Crystal record: SrCdCr2O8 (I-4m2)

This crystal was modelled from SrCaCr2O8 (I-4m2) by replacing Ca by Cd.

HSE06: hybrid DFT (our DFT code), gave the structure
r2SCAN: meta-GGA DFT (our DFT code), relaxed for itself
CAM-B3LYP+SOC: hybrid DFT (our DFT code), relaxed for itself
PET-OMAD-S: machine-learned potential, relaxed for itself

Computing times, on virtual CPUs of a shared AMD EPYC server
Method | k-points | One run
HSE06 (our DFT code) | 5×5×5 | 52 s on 4 CPUs
r2SCAN (our DFT code) | 5×5×5 | 54 s on 1 CPU
SCAN+rVV10 (VASP) | 5×5×5 | not given
LAK (VASP) | 5×5×5 | not given
CAM-B3LYP+SOC (our DFT code) | 3×3×3 | 2.9 min on 4 CPUs
HSE06+BSE (VASP) | 5×5×5 | not given
PET-OMAD-S | n/a | under 1 s on 1 CPU
One run is the wall time to compute the 12-atom cell from scratch, at fixed geometry with those k-points, plus any analysis of its bands, orbitals and charges, which differs between methods. Semilocal runs correct the energies, forces and stresses of CAM-B3LYP+SOC (our DFT code) for a coarse k-mesh, and a single run's time leaves them out. The time of a method with +BSE in its name includes its semilocal bands and screening, but not the run whose gap it borrows.

The properties listed below are for a state with no moment on Cr. CAM-B3LYP is a long-range-corrected hybrid that was made for molecules, and leaves out a solid's screening. CAM-B3LYP typically makes a semiconductor's gap 2.5 eV too wide.

The crystal is tetragonal (I-4m2). Its primitive cell in extended XYZ format, in Å:
12
Lattice="-3.6594 3.6594 3.2047 3.6594 -3.6594 3.2047 3.6594 3.6594 -3.2047" pbc="T T T"
O 0 1.312 4.174
O 1.312 0 2.235
O 3.659 2.348 0.97
O 2.348 3.659 -0.97
O 0 2.379 0.605
O -1.281 3.659 2.599
O 0 4.94 0.605
O 1.281 3.659 2.599
Cd 3.659 0 1.602
Cr 0 0 3.205
Cr 0 3.659 1.602
Sr 0 0 0

Cd has 8 O at 2.43 to 2.55 Å.

Method | Band gap (eV) | Formation energy (eV/atom) | Volume per atom (Å³) | Highest TO phonon at Γ (cm⁻¹)
HSE06 | 3.85 | −1.752 | 14.31 | n/a
r2SCAN | 2.66 | −2.082 | 14.20 | n/a
CAM-B3LYP+SOC | 6.99 | n/a | 14.25 | 997
PET-OMAD-S | n/a | n/a | 14.03 | 925

In HSE06 the gap is direct. Excitons were added by the Bethe-Salpeter equation (HSE06+BSE, in VASP), on r2SCAN bands moved rigidly to the gap of HSE06. In tests, such excitons' binding energies lay 10 to 90% above those of published calculations. The ions are held still. In a polar crystal their screening weakens the real binding, at times severalfold if it is well under 1 eV. HSE06's gap is often 1 to 3 eV too narrow in a wide-gap crystal, and about 1 eV in a thin film, which puts the excitons too low by as much, and an index up to 15% too high. In HSE06+BSE, the lowest direct exciton's binding energy is 2.18 eV and the lowest bright exciton's energy is 2.25 eV. The binding energy counts from the smallest direct gap, and that exciton is dark or weak.

At 0 K, HSE06 finds a vibration that is very soft or unstable.